Relaxed structures: SrAs

One point defect at a time was put into SrAs: As vacancy; As interstitial. The perfect cell has 32 atoms. Its lattice was held, and the atoms relaxed.

SrAs (Immm), relaxed in mBEEF (VASP):
{"group": "Immm", "cell": {"a": 4.688, "b": 6.804, "c": 8.331}, "sites": [["As", "4g", 0, 0.3166, 0], ["Sr", "4i", 0, 0, 0.2798]]}

A neutral As vacancy in SrAs (Immm), 32-atom cell, spin-polarized, relaxed in r2SCAN (our DFT code):
{"group": "Fmm2", "cell": {"a": 16.557, "b": 18.621, "c": 13.605}, "sites": [["As", "4a", 0, 0, 0.1506], ["As", "4a", 0, 0, 0.3442], ["As", "4a", 0, 0, 0.7009], ["As", "8c", 0, 0.2476, 0.1556], ["As", "8c", 0, 0.2491, 0.8407], ["As", "16e", 0.2493, 0.1234, 0.9063], ["As", "16e", 0.2497, 0.1245, 0.59], ["Sr", "8d", 0.1323, 0, 0.509], ["Sr", "8d", 0.1411, 0, 0.9983], ["Sr", "16e", 0.1107, 0.1226, 0.2492], ["Sr", "16e", 0.1138, 0.1307, 0.7456], ["Sr", "16e", 0.1393, 0.2494, 0.9977]]}

A neutral As vacancy in SrAs (Immm), 32-atom cell, spin-polarized, relaxed in PBEsol (our DFT code):
{"group": "Fmm2", "cell": {"a": 16.388, "b": 18.295, "c": 13.525}, "sites": [["As", "4a", 0, 0, 0.1535], ["As", "4a", 0, 0, 0.3421], ["As", "4a", 0, 0, 0.6989], ["As", "8c", 0, 0.2477, 0.1543], ["As", "8c", 0, 0.2486, 0.8423], ["As", "16e", 0.2494, 0.1228, 0.9061], ["As", "16e", 0.25, 0.1241, 0.0903], ["Sr", "8d", 0.132, 0, 0.5084], ["Sr", "8d", 0.1403, 0, 0.9988], ["Sr", "16e", 0.1113, 0.1239, 0.2493], ["Sr", "16e", 0.1141, 0.1309, 0.7454], ["Sr", "16e", 0.1389, 0.2494, 0.9978]]}

A neutral As vacancy in SrAs (Immm), 32-atom cell, spin-polarized, relaxed in mBEEF (VASP):
{"group": "Fmm2", "cell": {"a": 16.663, "b": 18.753, "c": 13.608}, "sites": [["As", "4a", 0, 0, 0.1507], ["As", "4a", 0, 0, 0.3434], ["As", "4a", 0, 0, 0.697], ["As", "8c", 0, 0.2479, 0.1554], ["As", "8c", 0, 0.2484, 0.8411], ["As", "16e", 0.249, 0.1234, 0.9062], ["As", "16e", 0.2494, 0.1247, 0.5904], ["Sr", "8d", 0.1329, 0, 0.508], ["Sr", "8d", 0.1433, 0, 0.0007], ["Sr", "16e", 0.1098, 0.1231, 0.2493], ["Sr", "16e", 0.1125, 0.1301, 0.7455], ["Sr", "16e", 0.1402, 0.2491, 0.9977]]}

A neutral As interstitial in SrAs (Immm), 32-atom cell, relaxed in r2SCAN (our DFT code):
{"group": "Fmm2", "cell": {"a": 16.557, "b": 18.621, "c": 13.605}, "sites": [["As", "4a", 0, 0, 0.907], ["As", "8b", 0.25, 0.25, 0.2849], ["As", "8b", 0.25, 0.25, 0.4671], ["As", "8c", 0, 0.1187, 0.0316], ["As", "8c", 0, 0.1249, 0.7174], ["As", "8c", 0, 0.1268, 0.2175], ["As", "8c", 0, 0.1291, 0.5334], ["As", "8d", 0.2431, 0, 0.4678], ["As", "8d", 0.2462, 0, 0.2854], ["Sr", "8d", 0.1101, 0, 0.6288], ["Sr", "8d", 0.1147, 0, 0.1239], ["Sr", "16e", 0.1134, 0.2498, 0.1269], ["Sr", "16e", 0.137, 0.1256, 0.3765], ["Sr", "16e", 0.1398, 0.1208, 0.8752]]}

A neutral As interstitial in SrAs (Immm), 32-atom cell, relaxed in PBEsol (our DFT code):
{"group": "Fmm2", "cell": {"a": 16.388, "b": 18.295, "c": 13.525}, "sites": [["As", "4a", 0, 0, 0.8982], ["As", "8b", 0.25, 0.25, 0.2848], ["As", "8b", 0.25, 0.25, 0.4676], ["As", "8c", 0, 0.1195, 0.0298], ["As", "8c", 0, 0.1237, 0.7207], ["As", "8c", 0, 0.1266, 0.2168], ["As", "8c", 0, 0.1285, 0.5351], ["As", "8d", 0.2429, 0, 0.468], ["As", "8d", 0.2449, 0, 0.2851], ["Sr", "8d", 0.1112, 0, 0.63], ["Sr", "8d", 0.1143, 0, 0.1228], ["Sr", "16e", 0.1135, 0.2498, 0.1269], ["Sr", "16e", 0.1357, 0.1256, 0.3766], ["Sr", "16e", 0.1405, 0.1213, 0.8757]]}

A neutral As interstitial in SrAs (Immm), 32-atom cell, relaxed in mBEEF (VASP):
{"group": "Fmm2", "cell": {"a": 16.663, "b": 18.753, "c": 13.608}, "sites": [["As", "4a", 0, 0, 0.9125], ["As", "8b", 0.25, 0.25, 0.2848], ["As", "8b", 0.25, 0.25, 0.4676], ["As", "8c", 0, 0.1174, 0.0293], ["As", "8c", 0, 0.1245, 0.7183], ["As", "8c", 0, 0.1264, 0.2158], ["As", "8c", 0, 0.1296, 0.533], ["As", "8d", 0.2428, 0, 0.4681], ["As", "8d", 0.2463, 0, 0.285], ["Sr", "8d", 0.1088, 0, 0.6284], ["Sr", "8d", 0.1145, 0, 0.1242], ["Sr", "16e", 0.1126, 0.2494, 0.6273], ["Sr", "16e", 0.1383, 0.1255, 0.3766], ["Sr", "16e", 0.1414, 0.1205, 0.875]]}
